Crystal record: Al3Ge (Pm-3m)

The starting structure is a calculated one from the Alexandria database (agm002133878).

How was it computed?
r2SCAN: meta-GGA DFT (our DFT code), gave the structure
PBEsol: plane-wave DFT (GPAW), relaxed for itself
SevenNet-l3i5: machine-learned potential, relaxed for itself
HISS: hybrid DFT (our DFT code), at the r2SCAN geometry

Computing times, on virtual CPUs of a shared AMD EPYC server
Method | k-points | One run
r2SCAN (our DFT code) | 10×10×10 | 20 s on 1 CPU
r2SCAN (VASP) | 10×10×10 | not given
PBEsol (GPAW) | 10×10×10 | not given
r2SCAN (GPAW) | 10×10×10 | not given
HLE17 (VASP) | 10×10×10 | not given
HSE06 (our DFT code) | 10×10×10 | 30 s on 4 CPUs
HISS (our DFT code) | 10×10×10 | 26 s on 4 CPUs
SevenNet-l3i5 | n/a | under 1 s on 1 CPU
One run is the wall time to compute the 4-atom cell from scratch, at fixed geometry with those k-points, plus any analysis of its bands, orbitals and charges, which differs between methods.

The Fermi velocity is from interpolated bands, which at times puts it 10 to 20% too low. HISS tends to make a metal's bands too wide and its moments too large, so a GGA is often nearer to measurement. HISS is a doubly range-separated hybrid on PBE, with exact exchange only at middle range. The density of states is a broadened average over interpolated bands, and can be 20% or more from the value at the Fermi level itself.

Where are the atoms?
The crystal is cubic (Pm-3m). Its primitive cell in POSCAR format:
Al3Ge
1.0
4.0433 0 0
0 4.0433 0
0 0 4.0433
Al Ge
3 1
Direct
0 0.5 0.5
0.5 0 0.5
0.5 0.5 0
0 0 0

What is known of its stability?
At 0 K, PBEsol finds no imaginary vibration at the zone centre. In r2SCAN it is unstable against its elements.

What does the calculation predict?
Formation energy (eV/atom): r2SCAN gives 0.167, PBEsol gives 0.073, SevenNet-l3i5 gives 0.054
Volume per atom (Å³): r2SCAN gives 16.53, PBEsol gives 16.78, SevenNet-l3i5 gives 16.96
Bulk modulus (GPa): PBEsol gives 77, SevenNet-l3i5 gives 68
Density of states at E_F (states/eV per atom): r2SCAN gives 0.39, PBEsol gives 0.41, HISS gives 0.35
Highest phonon at Γ (cm⁻¹): PBEsol gives 285, SevenNet-l3i5 gives 216
Mean Fermi velocity (10⁵ m/s): r2SCAN gives 11.1, PBEsol gives 10.5, HISS gives 12.4

It has no band gap in r2SCAN, and the states at the Fermi level are mainly Al p and Al s. It has none in HSE06 or HISS either. With 13×13×13 k-points in place of 10×10×10, r2SCAN gives a mean Fermi velocity of 12.6 × 10⁵ m/s.